NiRu3Cu8 (P-3m1)

NiRu3Cu8 was modelled from NiCu2 (P-3m1) by replacing 75% of the Ni by Co in an ordered pattern, then replacing Co by Ru.

How was it computed?
r2SCAN: meta-GGA DFT, gave the structure
HSE06: hybrid DFT, relaxed for itself
PBEsol: plane-wave DFT, relaxed for itself
PET-OMat-S: machine-learned potential, relaxed for itself

Computing times, on virtual CPUs of a shared AMD EPYC server
Method | k-points | One run
r2SCAN | 7×7×5 | 52 s on 1 CPU
PBEsol | 7×7×5 | 44 s on 1 CPU
r2SCAN (second run) | 7×7×5 | 34 s on 1 CPU
HSEsol | 7×7×5 | 50 s on 8 CPUs
HSE06 | 7×7×5 | 56 s on 8 CPUs
PET-OMat-S | n/a | under 1 s on 1 CPU
One run is the wall time to compute the 12-atom cell from scratch, at fixed geometry with those k-points, plus any analysis of its bands, orbitals and charges, which differs between methods.

The properties listed below are for a state with no moment on Ni. HSE06 tends to make a metal's bands too wide and its moments too large, so a GGA is often nearer to measurement. The density of states is a broadened average over interpolated bands, and can be 20% or more from the value at the Fermi level itself.

Where are the atoms?
The crystal is trigonal (P-3m1). Its primitive cell in extended XYZ format, in Å:
12
Lattice="2.5629 0 4.4391 2.5629 0 -4.4391 0 6.3374 0" pbc="T T T"
Ru 0 0 0
Ru 1.281 0 -2.22
Ru 2.563 0 0
Ni 1.281 0 2.22
Cu 1.281 2.166 -0.74
Cu 2.582 2.139 -2.948
Cu 2.543 2.139 1.491
Cu 3.844 2.139 -0.762
Cu 1.281 4.198 0.762
Cu 2.582 4.198 -1.491
Cu 2.543 4.198 2.948
Cu 3.844 4.171 0.74

What does the calculation predict?
Property | r2SCAN | HSE06 | PBEsol | PET-OMat-S
Formation energy (eV/atom) | 0.149 | 0.178 | 0.148 | 0.155
Volume per atom (Å³) | 12.02 | 12.22 | 11.87 | 12.32
Bulk modulus (GPa) | n/a | n/a | 212 | 172
Density of states within 0.4 eV of E_F (states/eV per atom) | 0.70 | 0.38 | 0.74 | n/a
Shear modulus (GPa) | n/a | n/a | 86 | 67
Debye temperature from elasticity (K) | n/a | n/a | 426 | 378
Highest phonon at Γ (cm⁻¹) | 261 | 247 | 266 | 245

It has no band gap in r2SCAN. It has none in HSEsol or HSE06 either.

What is known of its stability?
At 0 K, r2SCAN finds no imaginary vibration at the zone centre. In r2SCAN it is unstable against its elements.